Relaxed structures: RbVCl6

Films of RbVCl6 with (010) faces were cut to different thicknesses. Each has the bulk's composition, and bare surfaces. Indices refer to the conventional cell of the ordered crystal (C2/m). The in-plane lattice was held at the bulk's, and all atoms relaxed.

The (010) surface of RbVCl6 (C2/m), 6.9 Å film, relaxed in r2SCAN (VASP):
16
Lattice="8.4973 0.0081 0 -2.4147 7.7683 0 0 0 19.6629" pbc="T T F"
Cl 0.139 2.962 6.428
Cl 5.944 4.815 6.428
V -1.207 3.884 7.948
Cl 5.994 2.061 8.014
Cl 0.089 5.715 8.014
Rb 3.041 3.888 8.428
Cl 0.082 2.954 9.643
Cl 6 4.822 9.643
Cl 2.959 0.934 10.02
Cl 3.124 6.842 10.02
Rb 0 0 11.235
Cl 5.545 1.835 11.649
Cl 0.538 5.942 11.649
V 4.249 0.004 11.715
Cl 2.902 0.926 13.235
Cl 3.18 6.85 13.235

The (010) surface of RbVCl6 (C2/m), 6.9 Å film, relaxed in PBEsol (GPAW):
16
Lattice="8.345 -0.0024 0 -2.3809 7.7036 0 0 0 19.6629" pbc="T T F"
Cl 0.167 2.945 6.492
Cl 5.797 4.756 6.492
V -1.19 3.852 8.011
Cl 5.878 2.011 8.072
Cl 0.086 5.69 8.072
Rb 2.982 3.851 8.424
Cl 0.098 2.938 9.704
Cl 5.866 4.763 9.704
Cl 2.884 0.913 9.959
Cl 3.08 6.789 9.959
Rb 0 0 11.239
Cl 5.449 1.838 11.591
Cl 0.515 5.864 11.591
V 4.173 -0.001 11.652
Cl 2.815 0.906 13.171
Cl 3.149 6.795 13.171

The (010) surface of RbVCl6 (C2/m), 10.3 Å film, relaxed in r2SCAN (VASP):
24
Lattice="8.4973 0.0081 0 -2.4147 7.7683 0 0 0 23.1023" pbc="T T F"
Cl 0.111 2.931 6.379
Cl 5.971 4.846 6.379
V -1.207 3.884 7.909
Cl 5.938 2.092 7.954
Cl 0.144 5.685 7.954
Rb 3.041 3.888 8.343
Cl 0.052 2.911 9.587
Cl 6.031 4.866 9.587
Cl 2.891 0.875 9.935
Cl 3.191 6.901 9.935
Rb 0 0 11.551
V 4.249 0.004 11.551
Cl 5.461 1.873 11.551
Cl 0.622 5.904 11.551
Cl 2.891 0.875 13.167
Cl 3.191 6.901 13.167
Cl 0.052 2.911 13.515
Cl 6.031 4.866 13.515
Rb 3.041 3.888 14.76
Cl 5.938 2.092 15.148
Cl 0.144 5.685 15.148
V -1.207 3.884 15.194
Cl 0.111 2.931 16.723
Cl 5.971 4.846 16.723

The (010) surface of RbVCl6 (C2/m), 10.3 Å film, relaxed in PBEsol (GPAW):
24
Lattice="8.345 -0.0024 0 -2.3809 7.7036 0 0 0 23.1023" pbc="T T F"
Cl 0.141 2.919 6.448
Cl 5.823 4.782 6.448
Cl 5.831 2.034 8.026
V -1.19 3.852 7.98
Cl 0.133 5.667 8.026
Rb 2.982 3.851 8.35
Cl 0.075 2.901 9.654
Cl 5.889 4.8 9.654
Cl 2.821 0.865 9.934
Cl 3.143 6.836 9.934
Rb 0 0 11.551
V 4.173 -0.001 11.551
Cl 5.384 1.865 11.551
Cl 0.58 5.836 11.551
Cl 2.821 0.865 13.168
Cl 3.143 6.836 13.168
Cl 0.075 2.901 13.449
Cl 5.889 4.8 13.449
Rb 2.982 3.851 14.752
Cl 5.831 2.034 15.076
V -1.19 3.852 15.122
Cl 0.133 5.667 15.076
Cl 0.141 2.919 16.654
Cl 5.823 4.782 16.654

The (010) surface of RbVCl6 (C2/m), 13.8 Å film, relaxed in r2SCAN (VASP):
32
Lattice="8.4973 0.0081 0 -2.4147 7.7683 0 0 0 26.5418" pbc="T T F"
Cl 0.121 2.94 6.327
Cl 5.962 4.836 6.327
Cl 5.959 2.08 7.9
V -1.207 3.884 7.856
Cl 0.123 5.697 7.9
Rb 3.041 3.888 8.272
Cl 0.064 2.928 9.538
Cl 6.018 4.848 9.538
Cl 2.922 0.914 9.885
Cl 3.16 6.862 9.885
Rb 0 0 11.39
V 4.249 0.004 11.524
Cl 5.521 1.836 11.495
Cl 0.561 5.941 11.495
Cl 2.921 0.924 13.114
Cl 3.162 6.853 13.114
Cl 0.121 2.965 13.428
Cl 5.962 4.812 13.428
Cl 6.017 2.061 15.046
V -1.207 3.884 15.018
Cl 0.065 5.716 15.046
Rb 3.041 3.888 15.152
Cl 0.119 2.974 16.657
Cl 5.964 4.802 16.657
Cl 2.977 0.96 17.004
Cl 3.105 6.816 17.004
Rb 0 0 18.269
Cl 5.579 1.816 18.642
Cl 0.503 5.96 18.642
V 4.249 0.004 18.686
Cl 2.921 0.948 20.215
Cl 3.162 6.828 20.215

The (010) surface of RbVCl6 (C2/m), 13.8 Å film, relaxed in PBEsol (GPAW):
32
Lattice="8.345 -0.0024 0 -2.3809 7.7036 0 0 0 26.5418" pbc="T T F"
Cl 0.152 2.931 6.427
Cl 5.813 4.771 6.427
Cl 5.851 2.024 8.006
V -1.19 3.852 7.956
Cl 0.113 5.677 8.006
Rb 2.982 3.851 8.319
Cl 0.086 2.916 9.634
Cl 5.878 4.785 9.634
Cl 2.847 0.894 9.898
Cl 3.117 6.807 9.898
Rb 0 0 11.428
V 4.173 -0.001 11.537
Cl 5.43 1.838 11.516
Cl 0.534 5.863 11.516
Cl 2.839 0.902 13.127
Cl 3.125 6.799 13.127
Cl 0.143 2.949 13.414
Cl 5.821 4.752 13.414
Cl 5.897 2.01 15.025
V -1.19 3.852 15.004
Cl 0.067 5.691 15.025
Rb 2.982 3.851 15.114
Cl 0.135 2.956 16.644
Cl 5.829 4.745 16.644
Cl 2.896 0.935 16.907
Cl 3.068 6.766 16.907
Rb 0 0 18.223
Cl 5.476 1.824 18.536
Cl 0.488 5.877 18.536
V 4.173 -0.001 18.585
Cl 2.831 0.92 20.115
Cl 3.134 6.781 20.115

The (010) surface of RbVCl6 (C2/m), 17.2 Å film, relaxed in r2SCAN (VASP):
40
Lattice="8.4973 0.0081 0 -2.4147 7.7683 0 0 0 29.9813" pbc="T T F"
Cl 0.12 2.941 6.292
Cl 5.962 4.835 6.292
V -1.207 3.884 7.822
Cl 5.957 2.081 7.867
Cl 0.125 5.696 7.867
Rb 3.041 3.888 8.234
Cl 0.063 2.926 9.502
Cl 6.02 4.851 9.502
Cl 2.915 0.906 9.837
Cl 3.168 6.871 9.837
Rb 0 0 11.373
Cl 5.508 1.843 11.448
Cl 0.575 5.933 11.448
V 4.249 0.004 11.468
Cl 2.914 0.914 13.067
Cl 3.168 6.862 13.067
Cl 0.097 2.94 13.378
Cl 5.985 4.837 13.378
Cl 5.975 2.085 14.991
V -1.207 3.884 14.991
Rb 3.041 3.888 14.991
Cl 0.108 5.691 14.991
Cl 0.097 2.94 16.603
Cl 5.985 4.837 16.603
Cl 2.914 0.914 16.915
Cl 3.168 6.862 16.915
V 4.249 0.004 18.513
Cl 5.508 1.843 18.533
Cl 0.575 5.933 18.533
Rb 0 0 18.608
Cl 2.915 0.906 20.144
Cl 3.168 6.871 20.144
Cl 0.063 2.926 20.479
Cl 6.02 4.851 20.479
Rb 3.041 3.888 21.747
Cl 5.957 2.081 22.114
Cl 0.125 5.696 22.114
V -1.207 3.884 22.159
Cl 0.12 2.941 23.689
Cl 5.962 4.835 23.689

The (010) surface of RbVCl6 (C2/m), 17.2 Å film, relaxed in PBEsol (GPAW):
40
Lattice="8.345 -0.0024 0 -2.3809 7.7036 0 0 0 29.9813" pbc="T T F"
Cl 0.151 2.932 6.392
Cl 5.814 4.77 6.392
V -1.19 3.852 7.924
Cl 5.85 2.024 7.973
Cl 0.114 5.677 7.973
Rb 2.982 3.851 8.279
Cl 0.085 2.914 9.6
Cl 5.879 4.787 9.6
Cl 2.843 0.892 9.869
Cl 3.121 6.81 9.869
Rb 0 0 11.421
V 4.173 -0.001 11.501
Cl 5.424 1.841 11.485
Cl 0.54 5.86 11.485
Cl 2.838 0.897 13.1
Cl 3.126 6.804 13.1
Cl 0.122 2.93 13.378
Cl 5.842 4.771 13.378
Cl 5.865 2.027 14.991
V -1.19 3.852 14.991
Rb 2.982 3.851 14.991
Cl 0.099 5.674 14.991
Cl 0.122 2.93 16.603
Cl 5.842 4.771 16.603
Cl 2.838 0.897 16.882
Cl 3.126 6.804 16.882
V 4.173 -0.001 18.48
Cl 5.424 1.841 18.496
Cl 0.54 5.86 18.496
Rb 0 0 18.56
Cl 2.843 0.892 20.112
Cl 3.121 6.81 20.112
Cl 0.085 2.914 20.382
Cl 5.879 4.787 20.382
Rb 2.982 3.851 21.702
Cl 5.85 2.024 22.008
Cl 0.114 5.677 22.008
V -1.19 3.852 22.057
Cl 0.151 2.932 23.589
Cl 5.814 4.77 23.589
